Relaxed structures: HfIrCoIn

In HfIrCoIn, one Co atom in 8 was replaced by Fe, Zn or Rh. All runs used one cell of 32 atoms, in which the atoms and the lattice relaxed.

HfIrCoIn (F-43m), spin-polarized, relaxed in r2SCAN:
{"group": "F-43m", "cell": {"a": 6.387}, "sites": [["Co", "4d", 0.25, 0.25, 0.75], ["Hf", "4a", 0, 0, 0], ["In", "4b", 0, 0, 0.5], ["Ir", "4c", 0.25, 0.25, 0.25]]}

HfIrCoIn (F-43m), spin-polarized, relaxed in HSE06:
{"group": "F-43m", "cell": {"a": 6.414}, "sites": [["Co", "4d", 0.25, 0.25, 0.75], ["Hf", "4a", 0, 0, 0], ["In", "4b", 0, 0, 0.5], ["Ir", "4c", 0.25, 0.25, 0.25]]}

Fe substituting for Co in HfIrCoIn (F-43m), 1 in 8, spin-polarized, relaxed in PBEsol:
{"group": "F-43m", "cell": {"a": 12.658}, "sites": [["Co", "4c", 0.25, 0.25, 0.25], ["Co", "24f", 0, 0, 0.2498], ["Fe", "4d", 0.25, 0.25, 0.75], ["Hf", "16e", 0.1252, 0.1252, 0.1252], ["Hf", "16e", 0.1254, 0.1254, 0.6254], ["In", "16e", 0.1251, 0.1251, 0.3749], ["In", "16e", 0.1251, 0.1251, 0.8749], ["Ir", "4a", 0, 0, 0], ["Ir", "4b", 0, 0, 0.5], ["Ir", "24g", 0.0001, 0.25, 0.75]]}

Fe substituting for Co in HfIrCoIn (F-43m), 1 in 8, spin-polarized, relaxed in r2SCAN:
{"group": "F-43m", "cell": {"a": 12.769}, "sites": [["Co", "4c", 0.25, 0.25, 0.25], ["Co", "24f", 0, 0, 0.2499], ["Fe", "4d", 0.25, 0.25, 0.75], ["Hf", "16e", 0.1252, 0.1252, 0.1252], ["Hf", "16e", 0.1256, 0.1256, 0.6256], ["In", "16e", 0.125, 0.125, 0.375], ["In", "16e", 0.1252, 0.1252, 0.8748], ["Ir", "4a", 0, 0, 0], ["Ir", "4b", 0, 0, 0.5], ["Ir", "24g", 0.0001, 0.25, 0.25]]}

Fe substituting for Co in HfIrCoIn (F-43m), 1 in 8, spin-polarized, relaxed in HSE06 (doubtful):
{"group": "F-43m", "cell": {"a": 12.862}, "sites": [["Co", "4c", 0.25, 0.25, 0.25], ["Co", "24f", 0, 0, 0.2497], ["Fe", "4d", 0.25, 0.25, 0.75], ["Hf", "16e", 0.1223, 0.1223, 0.6223], ["Hf", "16e", 0.1253, 0.1253, 0.1253], ["In", "16e", 0.123, 0.123, 0.877], ["In", "16e", 0.1256, 0.1256, 0.3744], ["Ir", "4a", 0, 0, 0], ["Ir", "4b", 0, 0, 0.5], ["Ir", "24g", 0.0025, 0.25, 0.75]]}

Zn substituting for Co in HfIrCoIn (F-43m), 1 in 8, spin-polarized, relaxed in PBEsol (doubtful):
{"group": "F-43m", "cell": {"a": 12.704}, "sites": [["Co", "4c", 0.25, 0.25, 0.25], ["Co", "24f", 0, 0, 0.25], ["Hf", "16e", 0.1228, 0.1228, 0.6228], ["Hf", "16e", 0.1254, 0.1254, 0.1254], ["In", "16e", 0.1235, 0.1235, 0.8765], ["In", "16e", 0.1258, 0.1258, 0.3742], ["Ir", "4a", 0, 0, 0], ["Ir", "4b", 0, 0, 0.5], ["Ir", "24g", 0.0006, 0.25, 0.75], ["Zn", "4d", 0.25, 0.25, 0.75]]}

Zn substituting for Co in HfIrCoIn (F-43m), 1 in 8, spin-polarized, relaxed in r2SCAN:
{"group": "F-43m", "cell": {"a": 12.807}, "sites": [["Co", "4c", 0.25, 0.25, 0.25], ["Co", "24f", 0, 0, 0.25], ["Hf", "16e", 0.1231, 0.1231, 0.6231], ["Hf", "16e", 0.1253, 0.1253, 0.1253], ["In", "16e", 0.1236, 0.1236, 0.8764], ["In", "16e", 0.1257, 0.1257, 0.3743], ["Ir", "4a", 0, 0, 0], ["Ir", "4b", 0, 0, 0.5], ["Ir", "24g", 0.0006, 0.25, 0.75], ["Zn", "4d", 0.25, 0.25, 0.75]]}

Zn substituting for Co in HfIrCoIn (F-43m), 1 in 8, spin-polarized, relaxed in HSE06:
{"group": "F-43m", "cell": {"a": 12.856}, "sites": [["Co", "4c", 0.25, 0.25, 0.25], ["Co", "24f", 0, 0, 0.2499], ["Hf", "16e", 0.1232, 0.1232, 0.6232], ["Hf", "16e", 0.1252, 0.1252, 0.1252], ["In", "16e", 0.1237, 0.1237, 0.8763], ["In", "16e", 0.1255, 0.1255, 0.3745], ["Ir", "4a", 0, 0, 0], ["Ir", "4b", 0, 0, 0.5], ["Ir", "24g", 0.0006, 0.25, 0.75], ["Zn", "4d", 0.25, 0.25, 0.75]]}

Rh substituting for Co in HfIrCoIn (F-43m), 1 in 8, spin-polarized, relaxed in PBEsol:
{"group": "F-43m", "cell": {"a": 12.692}, "sites": [["Co", "4c", 0.25, 0.25, 0.25], ["Co", "24f", 0, 0, 0.2504], ["Hf", "16e", 0.1239, 0.1239, 0.6239], ["Hf", "16e", 0.1252, 0.1252, 0.1252], ["In", "16e", 0.1234, 0.1234, 0.8766], ["In", "16e", 0.1253, 0.1253, 0.3747], ["Ir", "4a", 0, 0, 0], ["Ir", "4b", 0, 0, 0.5], ["Ir", "24g", 0.0004, 0.25, 0.75], ["Rh", "4d", 0.25, 0.25, 0.75]]}

Rh substituting for Co in HfIrCoIn (F-43m), 1 in 8, spin-polarized, relaxed in r2SCAN:
{"group": "F-43m", "cell": {"a": 12.795}, "sites": [["Co", "4c", 0.25, 0.25, 0.25], ["Co", "24f", 0, 0, 0.2504], ["Hf", "16e", 0.1242, 0.1242, 0.6242], ["Hf", "16e", 0.1251, 0.1251, 0.1251], ["In", "16e", 0.1236, 0.1236, 0.8764], ["In", "16e", 0.1251, 0.1251, 0.3749], ["Ir", "4a", 0, 0, 0], ["Ir", "4b", 0, 0, 0.5], ["Ir", "24g", 0.0002, 0.25, 0.75], ["Rh", "4d", 0.25, 0.25, 0.75]]}

Rh substituting for Co in HfIrCoIn (F-43m), 1 in 8, spin-polarized, relaxed in HSE06:
{"group": "F-43m", "cell": {"a": 12.837}, "sites": [["Co", "4c", 0.25, 0.25, 0.25], ["Co", "24f", 0, 0, 0.2504], ["Hf", "16e", 0.1246, 0.1246, 0.6246], ["Hf", "16e", 0.1251, 0.1251, 0.1251], ["In", "16e", 0.1237, 0.1237, 0.8763], ["In", "16e", 0.125, 0.125, 0.375], ["Ir", "4a", 0, 0, 0], ["Ir", "4b", 0, 0, 0.5], ["Ir", "24g", 0.0006, 0.25, 0.75], ["Rh", "4d", 0.25, 0.25, 0.75]]}
